Y2TaSbO8 (Cm)

Y2TaSbO8 was derived from La2TaPO8 (Cm; itself made from LaTaO4 by substitution) by replacing La by Ce, then replacing Ce by Y, then replacing P by Sb.

Method
We optimised the atoms and lattice with plane-wave PBE, keeping the symmetry. We then ran the hybrid HSEsol on the result. For comparison we relaxed it with the machine-learned potential MACE-MPA-0.

Computing times, on virtual CPUs of a shared Intel Xeon (Granite Rapids) server
Method | k-points | One run
PBE | 7×7×5 | 3.3 min on 1 CPU
r2SCAN | 7×7×5 | 4.7 min on 1 CPU
HSEsol | 4×4×3 | 7.1 min on 1 CPU
MACE-MPA-0 | n/a | under 1 s on 1 CPU
One run is the wall time to compute the 12-atom cell from scratch, at fixed geometry with those k-points, plus any analysis of its bands, orbitals and charges, which differs between methods.

A machine-learned potential finds that this structure, once disturbed, distorts and gains at least 76 meV per atom. The HSEsol k-mesh misses a band edge, which was reached by a step of 0.08 eV along the PBE bands.

Structure
data_Y2TaSbO8
_symmetry_space_group_name_H-M 'Cm'
_symmetry_Int_Tables_number 8
_cell_length_a 15.28
_cell_length_b 3.894
_cell_length_c 5.426
_cell_angle_alpha 90
_cell_angle_beta 90.01
_cell_angle_gamma 90
loop_
_atom_site_label
_atom_site_fract_x
_atom_site_fract_y
_atom_site_fract_z
O1 0.1005 0 0.7636
O2 0.8981 0 0.2768
O3 0.5253 0 0.0507
O4 0.4789 0 0.5417
O5 0.3018 0 0.4313
O6 0.6993 0 0.9422
O7 0.3319 0 0.9316
O8 0.6696 0 0.445
Sb1 0.4135 0 0.218
Y1 0.1908 0 0.1552
Y2 0.8053 0 0.6579
Ta1 0.585 0 0.7191

Properties
Property | PBE | HSEsol | MACE-MPA-0
Band gap (eV) | 3.26 | 4.82 | n/a
Formation energy (eV/atom) | −2.722 | n/a | −2.914
Volume per atom (Å³) | 13.45 | n/a | 13.52
Bulk modulus (GPa) | n/a | n/a | 112

In PBE the gap is indirect; the valence edge is mainly O p; the conduction edge is mainly Sb s and O p.

Stability
At 0 K, MACE-MPA-0 finds no imaginary vibration in a supercell of 24 atoms.